Relaxed structures: ZnS

A uniaxial stress strained ZnS along [0001]. Positive strain is tensile. The atoms and the rest of the lattice relaxed, so that the only stress is the imposed one.

ZnS (R3m), -1% uniaxial strain along [0001], relaxed in PBEsol (VASP):
{"group": "R3m", "cell": {"a": 3.797, "c": 55.199}, "sites": [["S", "3a", 0, 0, 0.0419], ["S", "3a", 0, 0, 0.2084], ["S", "3a", 0, 0, 0.3195], ["S", "3a", 0, 0, 0.4307], ["S", "3a", 0, 0, 0.5974], ["S", "3a", 0, 0, 0.8195], ["Zn", "3a", 0, 0, 0.1665], ["Zn", "3a", 0, 0, 0.2777], ["Zn", "3a", 0, 0, 0.3888], ["Zn", "3a", 0, 0, 0.5554], ["Zn", "3a", 0, 0, 0.7777], ["Zn", "3a", 0, 0, 0.9999]]}

ZnS (R3m), -0.5% uniaxial strain along [0001], relaxed in PBEsol (VASP):
{"group": "R3m", "cell": {"a": 3.792, "c": 55.478}, "sites": [["S", "3a", 0, 0, 0.1805], ["S", "3a", 0, 0, 0.4027], ["S", "3a", 0, 0, 0.5694], ["S", "3a", 0, 0, 0.6805], ["S", "3a", 0, 0, 0.7917], ["S", "3a", 0, 0, 0.9582], ["Zn", "3a", 0, 0, 0], ["Zn", "3a", 0, 0, 0.2223], ["Zn", "3a", 0, 0, 0.4445], ["Zn", "3a", 0, 0, 0.6111], ["Zn", "3a", 0, 0, 0.7223], ["Zn", "3a", 0, 0, 0.8334]]}

ZnS (R3m), +0.5% uniaxial strain along [0001], relaxed in PBEsol (VASP):
{"group": "R3m", "cell": {"a": 3.783, "c": 56.036}, "sites": [["S", "3a", 0, 0, 0.0417], ["S", "3a", 0, 0, 0.2082], ["S", "3a", 0, 0, 0.3193], ["S", "3a", 0, 0, 0.4305], ["S", "3a", 0, 0, 0.5972], ["S", "3a", 0, 0, 0.8193], ["Zn", "3a", 0, 0, 0.0001], ["Zn", "3a", 0, 0, 0.1667], ["Zn", "3a", 0, 0, 0.2779], ["Zn", "3a", 0, 0, 0.389], ["Zn", "3a", 0, 0, 0.5556], ["Zn", "3a", 0, 0, 0.7779]]}

ZnS (R3m), +1% uniaxial strain along [0001], relaxed in PBEsol (VASP):
{"group": "R3m", "cell": {"a": 3.778, "c": 56.314}, "sites": [["S", "3a", 0, 0, 0.0416], ["S", "3a", 0, 0, 0.2081], ["S", "3a", 0, 0, 0.3193], ["S", "3a", 0, 0, 0.4305], ["S", "3a", 0, 0, 0.5971], ["S", "3a", 0, 0, 0.8193], ["Zn", "3a", 0, 0, 0.0002], ["Zn", "3a", 0, 0, 0.1668], ["Zn", "3a", 0, 0, 0.2779], ["Zn", "3a", 0, 0, 0.3891], ["Zn", "3a", 0, 0, 0.5557], ["Zn", "3a", 0, 0, 0.7779]]}

ZnS (R3m), +1% uniaxial strain along [0001], other dimensions held, relaxed in PBEsol (VASP):
{"group": "R3m", "cell": {"a": 3.787, "c": 56.314}, "sites": [["S", "3a", 0, 0, 0.0416], ["S", "3a", 0, 0, 0.2081], ["S", "3a", 0, 0, 0.3193], ["S", "3a", 0, 0, 0.4305], ["S", "3a", 0, 0, 0.5971], ["S", "3a", 0, 0, 0.8193], ["Zn", "3a", 0, 0, 0.0001], ["Zn", "3a", 0, 0, 0.1667], ["Zn", "3a", 0, 0, 0.2779], ["Zn", "3a", 0, 0, 0.3891], ["Zn", "3a", 0, 0, 0.5556], ["Zn", "3a", 0, 0, 0.7779]]}
